Crystal record: Y2ScInN4 (Cmme)

This crystal was modelled from Y2ScInN4 (I-4m2; itself made from ScN by substitution) by rearranging the Sc and Y atoms into a pattern of space group Cmme.

Structure relaxed by r2SCAN in the program VASP. Relaxed separately: PBE (VASP) and the machine-learned potential PET-OMat-S+D3(BJ).

Computing times, on virtual CPUs of a shared server
Method | k-points | One run
r2SCAN (VASP) | 5×5×4 | not given
r2SCAN (GPAW) | 5×5×4 | 86 min on 8 CPUs
PBE (VASP) | 5×5×4 | not given
rSCAN (VASP) | 5×5×4 | not given
PET-OMat-S+D3(BJ) | n/a | under 1 s on 1 CPU
One run is the wall time to compute the 16-atom cell from scratch, at fixed geometry with those k-points, plus any analysis of its bands, orbitals and charges, which differs between methods.

Band gap (eV): r2SCAN gives 1.20, PBE gives 0.82
Formation energy (eV/atom): r2SCAN gives −1.504, PBE gives −1.217, PET-OMat-S+D3(BJ) gives −1.420
Volume per atom (Å³): r2SCAN gives 13.42, PBE gives 13.58, PET-OMat-S+D3(BJ) gives 13.24
Bulk modulus (GPa): PET-OMat-S+D3(BJ) gives 166
Harmonic-mean electron mass (m_e): r2SCAN gives 0.333, PBE gives 0.305
Harmonic-mean hole mass (m_e): PBE gives 0.39

In r2SCAN the gap is direct in this ordered cell; the valence edge is mainly N p; the conduction edge is mainly Y d and Sc d.

At 0 K, PET-OMat-S+D3(BJ) finds no imaginary vibration at the zone centre. In r2SCAN another ordering, of space group Cccm, lies 3 meV/atom lower.

data_Y2ScInN4
_symmetry_space_group_name_H-M 'Cmme'
_symmetry_Int_Tables_number 67
_cell_length_a 6.72
_cell_length_b 9.491
_cell_length_c 6.734
_cell_angle_alpha 90
_cell_angle_beta 90
_cell_angle_gamma 90
loop_
_atom_site_label
_atom_site_fract_x
_atom_site_fract_y
_atom_site_fract_z
N1 0.25 0.25 0
N2 0.25 0.25 0.5
N3 0 0.5006 0.2371
Sc1 0.25 0 0
Y1 0.25 0 0.5
Y2 0 0.75 0.2425
In1 0 0.25 0.2459